Relaxed structures: HfZr3O8

In HfZr3O8, a fraction x of the Zr atoms was replaced by Ti. Every composition used one cell of 12 atoms with 3 of these sites, and the atoms and the lattice relaxed.

HfZr3O8 (Amm2), relaxed in PBEsol (VASP):
{"group": "Amm2", "cell": {"a": 3.579, "b": 7.155, "c": 10.329}, "sites": [["Hf", "2a", 0, 0, 0.4993], ["O", "2b", 0.5, 0, 0.1486], ["O", "2b", 0.5, 0, 0.4004], ["O", "2b", 0.5, 0, 0.6479], ["O", "2b", 0.5, 0, 0.8982], ["O", "4d", 0, 0.2475, 0.3518], ["O", "4d", 0, 0.2484, 0.6007], ["Zr", "2a", 0, 0, 0.0006], ["Zr", "4e", 0.5, 0.2496, 0.75]]}

HfZr2TiO8 (Amm2), unstable to distortion according to a learned potential, relaxed in PBEsol (VASP):
{"group": "Amm2", "cell": {"a": 3.53, "b": 7.049, "c": 10.324}, "sites": [["Hf", "2a", 0, 0, 0.4991], ["O", "2b", 0.5, 0, 0.152], ["O", "2b", 0.5, 0, 0.4006], ["O", "2b", 0.5, 0, 0.6488], ["O", "2b", 0.5, 0, 0.9144], ["O", "4d", 0, 0.2405, 0.0925], ["O", "4d", 0, 0.2469, 0.8492], ["Ti", "2a", 0, 0, 0.0017], ["Zr", "4e", 0.5, 0.2472, 0.2501]]}

HfTi3O8 (Amm2), relaxed in r2SCAN (our DFT code):
{"group": "Amm2", "cell": {"a": 3.726, "b": 6.272, "c": 11.374}, "sites": [["Hf", "2a", 0, 0, 0.4838], ["O", "2b", 0.5, 0, 0.1954], ["O", "2b", 0.5, 0, 0.4158], ["O", "2b", 0.5, 0, 0.6824], ["O", "2b", 0.5, 0, 0.9113], ["O", "4d", 0, 0.2247, 0.0668], ["O", "4d", 0, 0.2491, 0.8305], ["Ti", "2a", 0, 0, 0.9695], ["Ti", "4e", 0.5, 0.2484, 0.7737]]}
